Relaxed structures: Pd2PtCo3O6

The outermost plane of O on both faces of a (100) film of Pd2PtCo3O6 was replaced by S or Se. The film has 24 atoms in its cell. They relaxed, at the in-plane lattice that an earlier step gave it.

A (100) film of Pd2PtCo3O6, about 13 Å thick (on the ordered crystal's own axes), relaxed in LDA:
24
Lattice="2.7794 0 0 0 6.662 0 0 0 25.4608" pbc="T T F"
O 1.39 2.612 6.64
Co 1.39 1.172 7.482
Pd 1.39 4.262 7.517
O 1.39 6.084 8.338
O 0 1.447 8.628
Co 0 6.504 9.533
Pt 0 3.163 9.591
O 0 4.892 10.507
O 1.39 0.266 10.715
Pd 1.39 1.991 11.677
Co 1.39 5.333 11.675
O 1.39 3.721 12.628
O 0 5.772 12.833
Pd 0 0.84 13.784
Co 0 4.16 13.785
O 0 2.565 14.746
O 1.39 4.601 14.954
Co 1.39 2.989 15.928
Pt 1.39 6.33 15.87
O 1.39 1.384 16.833
O 0 3.409 17.123
Pd 0 5.231 17.944
Co 0 1.659 17.979
O 0 0.219 18.821

A (100) film of Pd2PtCo3O6, about 13 Å thick (on the ordered crystal's own axes), with S for the outermost O, relaxed in LDA:
24
Lattice="2.7794 0 0 0 6.662 0 0 0 25.1799" pbc="T T F"
S 1.39 2.584 5.999
Co 1.39 1.001 7.302
Pd 1.39 4.334 7.293
O 1.39 6.056 8.295
O 0 1.434 8.443
Pt 0 3.161 9.392
Co 0 6.512 9.434
O 0 4.88 10.366
O 1.39 0.274 10.598
Pd 1.39 2 11.531
Co 1.39 5.328 11.538
O 1.39 3.723 12.484
O 0 5.77 12.696
Pd 0 0.831 13.648
Co 0 4.165 13.642
O 0 2.557 14.582
O 1.39 4.613 14.814
Co 1.39 2.981 15.746
Pt 1.39 6.332 15.788
O 1.39 1.396 16.737
O 0 3.436 16.885
Co 0 1.83 17.878
Pd 0 5.159 17.887
S 0 0.247 19.181

A (100) film of Pd2PtCo3O6, about 13 Å thick (on the ordered crystal's own axes), with Se for the outermost O, relaxed in LDA:
24
Lattice="2.7794 0 0 0 6.662 0 0 0 25.1799" pbc="T T F"
Se 1.39 2.588 5.783
Co 1.39 0.966 7.299
Pd 1.39 4.366 7.283
O 1.39 6.057 8.314
O 0 1.433 8.429
Pt 0 3.161 9.379
Co 0 6.512 9.443
O 0 4.877 10.367
O 1.39 0.276 10.604
Pd 1.39 2.002 11.531
Co 1.39 5.327 11.54
O 1.39 3.724 12.483
O 0 5.769 12.697
Pd 0 0.829 13.649
Co 0 4.166 13.64
O 0 2.555 14.576
O 1.39 4.616 14.813
Co 1.39 2.981 15.737
Pt 1.39 6.332 15.801
O 1.39 1.397 16.751
O 0 3.436 16.865
Co 0 1.865 17.881
Pd 0 5.127 17.897
Se 0 0.242 19.397
